Trigonal Zn5SeTe4 from first principles

Zn5SeTe4 was built from Cd5SeTe4 (R3m; itself made from Cd5STe4 by substitution) by replacing Cd by Zn.

Method
The geometry is from PBEsol (VASP, 450 eV cutoff) under symmetry constraints. Values from the machine-learned potential MACE-MPA-0 follow a separate relaxation.

Computing times, on virtual CPUs of a shared server
Method | k-points | One run
PBEsol (VASP) | 7×7×7 | 3.5 min on 2 CPUs
MACE-MPA-0 | n/a | under 1 s on 1 CPU
One run is the wall time to compute the 10-atom cell from scratch, at fixed geometry with those k-points, plus any analysis of its bands, orbitals and charges, which differs between methods.

Spin-orbit coupling is left out of the properties listed below, though the crystal holds Te.

Structure
The crystal is trigonal (R3m). Its primitive cell in POSCAR format:
Zn5SeTe4
1.0
-4.2359 0 0.0011
-2.1179 3.6684 0.0011
-0.0046 -2.443 -17.2634
Se Zn Te
1 5 4
Direct
0.0503 0.8994 0.8492
0.003 0.9939 0.9909
0.3969 0.2062 0.8093
0.7986 0.4028 0.6043
0.2 0.5999 0.3999
0.6015 0.7969 0.1954
0.4477 0.1046 0.6568
0.8492 0.3017 0.4525
0.2506 0.4987 0.2481
0.6521 0.6957 0.0436

Properties
Band gap (eV): PBEsol gives 0.68
Formation energy (eV/atom): PBEsol gives −0.437, MACE-MPA-0 gives −0.526
Volume per atom (Å³): PBEsol gives 26.83, MACE-MPA-0 gives 28.62
Bulk modulus (GPa): MACE-MPA-0 gives 47
Harmonic-mean electron mass (m_e): PBEsol gives 0.096
Harmonic-mean hole mass (m_e): PBEsol gives 0.19

In PBEsol the gap is direct; the valence edge is mainly Te p.

Experiment
A sample of this composition has been made, with a cell that fits F-43m (Suthagar et al., 2012).

Stability
At 0 K, MACE-MPA-0 finds no imaginary vibration in a supercell of 40 atoms.